Relaxed structures: GaAlAs2

Films of GaAlAs2 with (11-20) faces were cut to different thicknesses. Each has the bulk's composition, and bare surfaces. Indices refer to the conventional cell of the ordered crystal (R3m). On the cubic axes of the simpler crystal in which Al and Ga aren't told apart, (11-20) is of the type {110}. The in-plane lattice was held at the bulk's, and all atoms relaxed.

The (11-20) surface of GaAlAs2 (R3m), 4.0 Å film, relaxed in r2SCAN (VASP):
16
Lattice="13.2964 0.0004 0 -1.2106 6.8423 0 0 0 15.0059" pbc="T T F"
As 0.699 1.463 6.276
As 10.367 3.204 6.281
As 6.738 4.924 6.272
As 3.114 6.601 6.269
Ga 2.933 1.501 7.225
Al 12.596 3.195 7.243
Al 8.967 4.94 7.241
Ga 5.346 6.674 7.223
Al 9.573 1.519 7.765
Ga 5.951 3.253 7.783
Ga 2.327 4.923 7.781
Al 11.991 6.616 7.763
As 7.343 1.502 8.734
As 3.719 3.18 8.737
As 0.094 4.884 8.73
As 9.762 6.626 8.725

The (11-20) surface of GaAlAs2 (R3m), 4.0 Å film, relaxed in PBEsol (VASP):
16
Lattice="13.2944 0 0 -1.2106 6.8423 0 0 0 15.0059" pbc="T T F"
As 0.702 1.455 6.25
As 10.371 3.219 6.251
As 6.739 4.942 6.26
As 3.115 6.601 6.262
Ga 2.927 1.494 7.234
Ga 5.341 6.678 7.242
Al 12.591 3.175 7.263
Al 8.965 4.938 7.268
Al 9.571 1.516 7.738
Al 11.986 6.596 7.743
Ga 5.946 3.257 7.764
Ga 2.322 4.915 7.772
As 7.345 1.521 8.746
As 3.72 3.179 8.744
As 0.097 4.877 8.756
As 9.765 6.64 8.755

The (11-20) surface of GaAlAs2 (R3m), 6.0 Å film, relaxed in r2SCAN (VASP):
24
Lattice="13.2964 0.0004 0 -1.2106 6.8423 0 0 0 17.0119" pbc="T T F"
As 0.596 1.269 6.286
As 10.269 2.982 6.286
As 6.636 4.687 6.267
As 3.011 6.4 6.269
Ga 2.932 1.524 6.875
Al 12.598 3.226 6.888
Al 8.971 4.935 6.876
Ga 5.351 6.655 6.862
Al 0.098 0.228 8.506
As 7.344 1.463 8.506
Al 9.778 1.941 8.506
As 3.722 3.183 8.506
Ga 6.162 3.647 8.506
As 0.083 4.892 8.506
Ga 2.531 5.361 8.506
As 9.744 6.593 8.506
Ga 2.932 1.524 10.137
Al 12.598 3.226 10.124
Al 8.971 4.935 10.136
Ga 5.351 6.655 10.15
As 0.596 1.269 10.726
As 10.269 2.982 10.726
As 6.636 4.687 10.745
As 3.011 6.4 10.742

The (11-20) surface of GaAlAs2 (R3m), 6.0 Å film, relaxed in PBEsol (VASP):
24
Lattice="13.2944 0 0 -1.2106 6.8423 0 0 0 17.0119" pbc="T T F"
As 0.597 1.262 6.268
As 10.261 2.967 6.266
As 6.626 4.676 6.259
As 3.006 6.392 6.264
Ga 2.931 1.519 6.892
Al 12.592 3.218 6.91
Al 8.965 4.925 6.898
Ga 5.346 6.647 6.88
Al 0.11 0.258 8.506
As 7.347 1.47 8.506
Al 9.787 1.966 8.506
As 3.728 3.193 8.506
Ga 6.173 3.663 8.506
As 0.09 4.911 8.506
Ga 2.538 5.377 8.506
As 9.751 6.61 8.506
Ga 2.931 1.519 10.12
Al 12.592 3.218 10.102
Al 8.965 4.925 10.114
Ga 5.346 6.647 10.132
As 0.597 1.262 10.744
As 10.261 2.967 10.746
As 3.006 6.392 10.748
As 6.626 4.676 10.753

The (11-20) surface of GaAlAs2 (R3m), 8.0 Å film, relaxed in r2SCAN (VASP):
32
Lattice="13.2964 0.0004 0 -1.2106 6.8423 0 0 0 19.0178" pbc="T T F"
As 0.599 1.266 6.262
As 10.269 2.98 6.263
As 6.63 4.686 6.254
As 3.008 6.396 6.255
Ga 2.911 1.471 6.967
Al 12.572 3.164 6.985
Al 8.94 4.874 6.979
Ga 5.323 6.606 6.961
Al 0.067 0.139 8.382
Al 9.74 1.85 8.378
Ga 6.107 3.558 8.389
Ga 2.483 5.272 8.393
As 7.317 1.411 8.553
As 3.688 3.124 8.555
As 0.054 4.829 8.558
As 9.725 6.536 8.555
As 0.659 1.408 10.46
As 10.33 3.115 10.463
As 6.712 4.832 10.465
As 3.082 6.545 10.463
Ga 6.713 0.137 10.629
Ga 3.089 1.851 10.625
Al -0.538 3.56 10.636
Al 9.135 5.271 10.64
Al 9.546 1.453 12.039
Al 11.967 6.586 12.033
Ga 5.928 3.184 12.056
Ga 2.305 4.892 12.051
As 7.236 1.265 12.764
As 3.614 2.975 12.763
As -0.006 4.688 12.756
As 9.663 6.401 12.755

The (11-20) surface of GaAlAs2 (R3m), 8.0 Å film, relaxed in PBEsol (VASP):
32
Lattice="13.2944 0 0 -1.2106 6.8423 0 0 0 19.0178" pbc="T T F"
As 0.601 1.264 6.239
As 10.262 2.973 6.236
As 6.623 4.68 6.244
As 3.006 6.392 6.25
Ga 2.905 1.461 6.992
Al 12.561 3.149 7.022
Al 8.932 4.859 7.017
Ga 5.318 6.594 6.987
Al 0.074 0.156 8.373
Al 9.742 1.864 8.368
Ga 6.111 3.561 8.383
Ga 2.487 5.274 8.391
As 7.317 1.413 8.565
As 3.69 3.127 8.564
As 0.059 4.842 8.57
As 9.729 6.55 8.57
As 0.665 1.421 10.448
As 10.334 3.128 10.448
As 6.712 4.835 10.453
As 3.085 6.548 10.454
Ga 6.716 0.14 10.635
Ga 3.092 1.853 10.627
Al -0.531 3.577 10.645
Al 9.136 5.285 10.65
Al 9.537 1.438 12.001
Ga 5.924 3.173 12.031
Ga 2.3 4.882 12.026
Al 11.955 6.57 11.996
As 7.229 1.259 12.773
As 3.612 2.971 12.768
As -0.004 4.685 12.779
As 9.656 6.394 12.782

The (11-20) surface of GaAlAs2 (R3m), 10.0 Å film, relaxed in r2SCAN (VASP):
40
Lattice="13.2964 0.0004 0 -1.2106 6.8423 0 0 0 21.0238" pbc="T T F"
As 0.584 1.234 6.282
As 10.249 2.946 6.284
As 6.612 4.644 6.272
As 2.99 6.355 6.273
Ga 2.901 1.442 6.947
Ga 5.309 6.572 6.94
Al 12.56 3.143 6.961
Al 8.926 4.853 6.954
Al 0.06 0.128 8.423
Al 9.729 1.84 8.423
Ga 6.103 3.543 8.435
Ga 2.481 5.255 8.435
As 7.31 1.397 8.509
As 3.684 3.111 8.514
As 0.052 4.824 8.506
As 9.721 6.533 8.502
Ga 6.692 0.092 10.512
As 0.626 1.353 10.512
Ga 3.059 1.803 10.512
As 10.306 3.066 10.512
Al -0.556 3.524 10.512
As 6.691 4.781 10.512
Al 9.12 5.235 10.512
As 3.057 6.491 10.512
As 7.31 1.397 12.515
As 3.684 3.111 12.51
As 0.052 4.824 12.518
As 9.721 6.533 12.522
Al 0.06 0.128 12.601
Al 9.729 1.84 12.6
Ga 6.103 3.543 12.589
Ga 2.481 5.255 12.588
Ga 2.901 1.442 14.076
Al 12.56 3.143 14.063
Al 8.926 4.853 14.069
Ga 5.309 6.572 14.084
As 0.584 1.234 14.742
As 10.249 2.946 14.74
As 6.612 4.644 14.751
As 2.99 6.355 14.751

The (11-20) surface of GaAlAs2 (R3m), 10.0 Å film, relaxed in PBEsol (VASP):
40
Lattice="13.2944 0 0 -1.2106 6.8423 0 0 0 21.0238" pbc="T T F"
As 0.586 1.224 6.264
As 10.24 2.929 6.263
As 6.597 4.635 6.268
As 2.986 6.354 6.272
Ga 2.895 1.437 6.973
Al 12.549 3.123 6.992
Al 8.915 4.831 6.986
Ga 5.303 6.567 6.965
Al 0.068 0.139 8.42
Al 9.732 1.849 8.42
Ga 6.106 3.551 8.438
Ga 2.486 5.263 8.438
As 7.31 1.404 8.515
As 3.687 3.119 8.52
As 0.061 4.833 8.506
As 9.725 6.541 8.501
Ga 6.692 0.094 10.512
As 0.631 1.357 10.512
Ga 3.06 1.807 10.512
As 10.307 3.069 10.512
Al -0.551 3.531 10.512
As 6.69 4.784 10.512
Al 9.123 5.242 10.512
As 3.057 6.495 10.512
As 7.31 1.404 12.509
As 3.687 3.119 12.504
As 0.061 4.833 12.518
As 9.725 6.541 12.523
Al 0.068 0.139 12.604
Al 9.732 1.849 12.604
Ga 6.106 3.551 12.586
Ga 2.486 5.263 12.586
Al 12.549 3.123 14.032
Al 8.915 4.831 14.038
Ga 2.895 1.437 14.051
Ga 5.303 6.567 14.059
As 0.586 1.224 14.76
As 10.24 2.929 14.761
As 6.597 4.635 14.756
As 2.986 6.354 14.751
